Relaxed structures: W3MoGeSi7

Biaxial strain was applied to W3MoGeSi7 in the (110) plane. Positive strain is tensile. The atoms and the rest of the lattice relaxed, so that the only stress is the imposed one.

W3MoGeSi7 (I4mm), -3% biaxial strain in the (110) plane, relaxed in PBE (Quantum ESPRESSO):
{"group": "Fmm2", "cell": {"a": 6.29, "b": 6.591, "c": 15.344}, "sites": [["Ge", "4a", 0, 0, 0.9162], ["Mo", "4a", 0, 0, 0.7483], ["Si", "4a", 0, 0, 0.0844], ["Si", "4a", 0, 0, 0.4181], ["Si", "4a", 0, 0, 0.5833], ["Si", "8b", 0.25, 0.25, 0.1671], ["Si", "8b", 0.25, 0.25, 0.3313], ["W", "4a", 0, 0, 0.2506], ["W", "8b", 0.25, 0.25, 0.0013]]}

W3MoGeSi7 (I4mm), -1.5% biaxial strain in the (110) plane, relaxed in PBE (Quantum ESPRESSO):
{"group": "Fmm2", "cell": {"a": 6.387, "b": 6.533, "c": 15.581}, "sites": [["Ge", "4a", 0, 0, 0.9163], ["Mo", "4a", 0, 0, 0.7482], ["Si", "4a", 0, 0, 0.0843], ["Si", "4a", 0, 0, 0.4183], ["Si", "4a", 0, 0, 0.5832], ["Si", "8b", 0.25, 0.25, 0.1672], ["Si", "8b", 0.25, 0.25, 0.331], ["W", "4a", 0, 0, 0.2505], ["W", "8b", 0.25, 0.25, 0.0014]]}

W3MoGeSi7 (I4mm), +1.5% biaxial strain in the (110) plane, relaxed in PBE (Quantum ESPRESSO):
{"group": "Fmm2", "cell": {"a": 6.434, "b": 6.582, "c": 16.056}, "sites": [["Ge", "4a", 0, 0, 0.0834], ["Mo", "4a", 0, 0, 0.2519], ["Si", "4a", 0, 0, 0.417], ["Si", "4a", 0, 0, 0.5811], ["Si", "4a", 0, 0, 0.9161], ["Si", "8b", 0.25, 0.25, 0.1698], ["Si", "8b", 0.25, 0.25, 0.3326], ["W", "4a", 0, 0, 0.7495], ["W", "8b", 0.25, 0.25, 0.4982]]}

W3MoGeSi7 (I4mm), +3% biaxial strain in the (110) plane, relaxed in PBE (Quantum ESPRESSO):
{"group": "Fmm2", "cell": {"a": 6.387, "b": 6.679, "c": 16.293}, "sites": [["Ge", "4a", 0, 0, 0.0831], ["Mo", "4a", 0, 0, 0.2521], ["Si", "4a", 0, 0, 0.4172], ["Si", "4a", 0, 0, 0.5805], ["Si", "4a", 0, 0, 0.9164], ["Si", "8b", 0.25, 0.25, 0.1704], ["Si", "8b", 0.25, 0.25, 0.3324], ["W", "4a", 0, 0, 0.7495], ["W", "8b", 0.25, 0.25, 0.4979]]}

W3MoGeSi7 (I4mm), +3% biaxial strain in the (110) plane, other dimensions held, relaxed in PBE (Quantum ESPRESSO):
{"group": "Fmm2", "cell": {"a": 6.484, "b": 6.679, "c": 16.293}, "sites": [["Ge", "4a", 0, 0, 0.0829], ["Mo", "4a", 0, 0, 0.252], ["Si", "4a", 0, 0, 0.4173], ["Si", "4a", 0, 0, 0.5803], ["Si", "4a", 0, 0, 0.9166], ["Si", "8b", 0.25, 0.25, 0.1704], ["Si", "8b", 0.25, 0.25, 0.3323], ["W", "4a", 0, 0, 0.7496], ["W", "8b", 0.25, 0.25, 0.4979]]}
